Orthorhombic Ga4B3P7 from first principles

This crystal was modelled from Al4B3As7 (Imm2; itself made from AlAs by substitution) by replacing As by P, then replacing Al by Ga.

How was it computed?
We optimised the atoms and lattice with plane-wave r2SCAN in VASP, keeping the symmetry. We then ran the hybrid HSE06 (VASP) on the result. For comparison we relaxed it with PBEsol (VASP) and the machine-learned potential PET-MAD-S 1.6.

Computing times, on virtual CPUs of a shared AMD EPYC server
Method | k-points | One run
r2SCAN (VASP) | 7×7×7 | 3.1 min on 8 CPUs
PBEsol (VASP) | 7×7×7 | 3.5 min on 4 CPUs
LMBJ (VASP) | 7×7×7 | 27 min on 6 CPUs
HSE06 (VASP) | 4×4×4 | 31 min on 16 CPUs
PET-MAD-S 1.6 | n/a | under 1 s on 1 CPU
One run is the wall time to compute the 14-atom cell from scratch, at fixed geometry with those k-points, plus any analysis of its bands, orbitals and charges, which differs between methods.

The formation energy's elemental references include orthorhombic P.

Where are the atoms?
The crystal is orthorhombic, Imm2 (No. 44), with a = 3.539 Å, b = 24.775 Å, c = 5.162 Å. Its sites are B 4d (0, 0.3630, 0.003), 2b (0, 1/2, 0.001); Ga 4d (0, 0.0714, 0.999), 4d (0, 0.2141, 0.002); P 4d (0, 0.1423, 0.293), 4d (0, 0.4314, 0.211), 2a (0, 0, 0.289), 4d (0, 0.2969, 0.221). Ga has 4 P at 2.30 to 2.34 Å; B has 4 P at 1.99 to 2.08 Å.

What does the calculation predict?
Property | r2SCAN | HSE06 | PBEsol | PET-MAD-S 1.6
Band gap (eV) | 0.90 | 1.40 | 0.47 | n/a
Formation energy (eV/atom) | −0.328 | n/a | −0.254 | −0.336
Volume per atom (Å³) | 16.17 | n/a | 15.99 | 16.11
Bulk modulus (GPa) | n/a | n/a | n/a | 109
Harmonic-mean electron mass (m_e) | 0.328 | n/a | 0.330 | n/a
Harmonic-mean hole mass (m_e) | 0.25 | n/a | 0.25 | n/a

In r2SCAN the gap is indirect; the valence edge is mainly P p; the conduction edge is mainly Ga s and P p.

What is known of its stability?
At 0 K, PET-MAD-S 1.6 finds no imaginary vibration in a supercell of 56 atoms.